Relaxed structures: Ge15C

One point defect at a time was put into Ge15C: Ge vacancy (site 2 of 15); Ge vacancy (site 3 of 15). The perfect cell has 32 atoms. Its lattice was held, and the atoms relaxed.

A neutral Ge vacancy (site 2 of 15) in Ge15C (P1), 32-atom cell, relaxed in r2SCAN (doubtful: the result may have an error that comes from the set-up or the analysis):
31
Lattice="0.0038 -7.8458 0.003 8.5321 1.9573 0.0031 0.4527 1.9573 10.1789" pbc="T T T"
Ge 0.268 -7.709 0.021
Ge 1.448 -2.001 0.649
Ge 5.237 -3.932 1.299
Ge 5.341 0.079 1.251
Ge 6.786 -5.792 1.514
Ge 6.679 -1.977 1.513
C 2.184 -2.106 2.529
Ge 3.26 -3.971 2.817
Ge 3.363 0.238 2.825
C 2.431 -5.827 2.961
Ge 7.753 -1.987 3.694
Ge 7.81 1.948 3.693
Ge 0.721 -5.879 3.896
Ge 0.694 -2 3.864
Ge 4.468 -3.925 5.031
Ge 4.492 0.001 5.054
Ge 5.913 -1.978 5.316
Ge 5.922 1.974 5.288
Ge 1.357 -1.989 6.234
Ge 1.365 -5.889 6.279
Ge 2.716 -3.94 6.739
Ge 2.702 -0.013 6.729
Ge 6.694 -2.022 7.648
Ge 6.68 1.985 7.631
Ge 8.083 -0.006 7.927
Ge 8.153 -3.952 7.982
Ge 3.583 -0.041 9.027
Ge 3.116 -3.982 9.169
Ge 4.795 -2.115 9.229
Ge 4.809 2.037 9.218
Ge 0.561 -2.041 10.172

A neutral Ge vacancy (site 2 of 15) in Ge15C (P1), 32-atom cell, relaxed in PBEsol (doubtful: the result may have an error that comes from the set-up or the analysis):
31
Lattice="-0.0004 -7.8408 0.0001 8.5246 1.9607 -0.0059 0.4417 1.9601 10.1731" pbc="T T T"
Ge 0.308 -7.627 0.034
Ge 0.207 -4.107 0.003
Ge 1.418 -1.986 0.652
Ge 5.34 0.069 1.237
Ge 5.226 -3.924 1.291
Ge 6.779 -5.786 1.486
Ge 6.702 -1.984 1.459
C 2.198 -2.06 2.52
Ge 3.245 -3.97 2.805
Ge 3.334 0.186 2.79
C 2.42 -5.839 2.915
Ge 7.746 -1.974 3.663
Ge 7.795 1.956 3.68
Ge 0.725 -5.873 3.868
Ge 0.706 -1.987 3.853
Ge 4.449 -3.919 5.024
Ge 4.467 0.001 5.032
Ge 5.909 -1.97 5.297
Ge 5.912 1.97 5.282
Ge 1.329 -1.986 6.231
Ge 1.34 -5.872 6.264
Ge 2.688 -0.006 6.726
Ge 2.711 -3.93 6.761
Ge 6.672 -2.015 7.637
Ge 6.66 1.995 7.634
Ge 8.071 0 7.949
Ge 8.142 -3.94 7.99
Ge 3.56 -0.024 9.032
Ge 3.011 -3.956 9.227
Ge 4.758 -2.121 9.213
Ge 4.767 2.077 9.204

A neutral Ge vacancy (site 3 of 15) in Ge15C (P1), 32-atom cell, relaxed in r2SCAN:
31
Lattice="0.0038 -7.8458 0.003 8.5321 1.9573 0.0031 0.4527 1.9573 10.1789" pbc="T T T"
Ge 0.076 -3.937 0.102
Ge 0.06 0.012 0.075
Ge 1.468 -5.89 0.644
Ge 1.38 -1.953 0.76
Ge 5.176 -3.87 1.157
Ge 5.158 -0.075 1.173
Ge 6.564 -5.907 1.489
Ge 6.653 -1.957 1.625
C 2.215 -5.917 2.552
C 2.211 -1.932 2.58
Ge 3.31 -3.932 2.811
Ge 3.286 0.003 2.818
Ge 7.723 1.964 3.659
Ge 7.82 -1.972 3.778
Ge 0.725 -5.93 3.917
Ge 0.701 -1.912 3.948
Ge 4.472 -3.93 5.04
Ge 4.494 0.001 5.041
Ge 5.93 -1.965 5.335
Ge 5.929 1.96 5.32
Ge 1.477 -5.986 6.329
Ge 1.518 -1.843 6.355
Ge 2.697 -3.925 6.743
Ge 3.041 0.026 7.053
Ge 6.734 -1.951 7.665
Ge 6.691 1.926 7.673
Ge 8.184 0.009 7.944
Ge 8.143 -3.953 7.95
Ge 3.623 -3.931 9.011
Ge 4.641 1.667 9.05
Ge 4.695 -1.705 9.052

A neutral Ge vacancy (site 3 of 15) in Ge15C (P1), 32-atom cell, relaxed in PBEsol:
31
Lattice="-0.0004 -7.8408 0.0001 8.5246 1.9607 -0.0059 0.4417 1.9601 10.1731" pbc="T T T"
Ge 0.113 -3.892 0.095
Ge 0.091 -0.013 0.088
Ge 1.46 -5.877 0.65
Ge 1.573 -1.939 0.639
Ge 5.16 -3.846 1.137
Ge 5.15 -0.053 1.172
Ge 6.551 -5.882 1.454
Ge 6.657 -1.936 1.593
C 2.215 -5.907 2.548
C 2.235 -1.931 2.554
Ge 3.292 -3.909 2.801
Ge 3.272 0.006 2.813
Ge 7.706 1.973 3.64
Ge 7.808 -1.964 3.76
Ge 0.73 -5.925 3.907
Ge 0.716 -1.909 3.888
Ge 4.448 -3.927 5.036
Ge 4.457 0.004 5.043
Ge 5.917 -1.956 5.33
Ge 5.918 1.955 5.329
Ge 1.447 -6.007 6.331
Ge 1.487 -1.847 6.309
Ge 2.675 -3.933 6.762
Ge 3.029 -0.009 7.087
Ge 6.686 -1.936 7.682
Ge 6.636 1.914 7.709
Ge 8.168 0.011 7.935
Ge 8.1 -3.948 7.961
Ge 3.636 -3.926 9.033
Ge 4.598 -1.601 9.033
Ge 4.539 1.567 9.08
